Relaxed structures: MgZn2S3

In MgZn2S3, every Zn atom was replaced by Cd or Hg. Each began in the structure of MgZn2S3, and the atoms and the lattice relaxed within its symmetry.

MgZn2S3 (P3m1), relaxed in LDA (SIESTA):
{"group": "P3m1", "cell": {"a": 3.838, "c": 9.459}, "sites": [["Mg", "1b", "1/3", "2/3", 0.6675], ["S", "1a", 0, 0, 0.2502], ["S", "1b", "1/3", "2/3", 0.9256], ["S", "1c", "2/3", "1/3", 0.5729], ["Zn", "1a", 0, 0, 0.0059], ["Zn", "1c", "2/3", "1/3", 0.328]]}

MgCd2S3 (P3m1), relaxed in LDA (SIESTA):
{"group": "P3m1", "cell": {"a": 4.064, "c": 9.907}, "sites": [["Cd", "1a", 0, 0, 0.9976], ["Cd", "1c", "2/3", "1/3", 0.3373], ["Mg", "1b", "1/3", "2/3", 0.664], ["S", "1a", 0, 0, 0.2501], ["S", "1b", "1/3", "2/3", 0.9103], ["S", "1c", "2/3", "1/3", 0.5906]]}

MgHg2S3 (P3m1), relaxed in LDA (SIESTA):
{"group": "P3m1", "cell": {"a": 4.108, "c": 9.932}, "sites": [["Hg", "1a", 0, 0, 0.995], ["Hg", "1c", "2/3", "1/3", 0.3394], ["Mg", "1b", "1/3", "2/3", 0.6622], ["S", "1a", 0, 0, 0.25], ["S", "1b", "1/3", "2/3", 0.9082], ["S", "1c", "2/3", "1/3", 0.5952]]}

MgCd2S3 (P3m1), held on the lattice of MgZn2S3, relaxed in PBEsol (VASP):
{"group": "P3m1", "cell": {"a": 3.85, "c": 9.479}, "sites": [["Cd", "1a", 0, 0, 0.9971], ["Cd", "1c", "2/3", "1/3", 0.3423], ["Mg", "1b", "1/3", "2/3", 0.6621], ["S", "1a", 0, 0, 0.2488], ["S", "1b", "1/3", "2/3", 0.9047], ["S", "1c", "2/3", "1/3", 0.595]]}

MgCd2S3 (P3m1), held on the lattice of MgZn2S3, relaxed in LDA (SIESTA):
{"group": "P3m1", "cell": {"a": 3.84, "c": 9.454}, "sites": [["Cd", "1a", 0, 0, 0.9975], ["Cd", "1c", "2/3", "1/3", 0.3416], ["Mg", "1b", "1/3", "2/3", 0.6622], ["S", "1a", 0, 0, 0.2489], ["S", "1b", "1/3", "2/3", 0.9055], ["S", "1c", "2/3", "1/3", 0.5942]]}
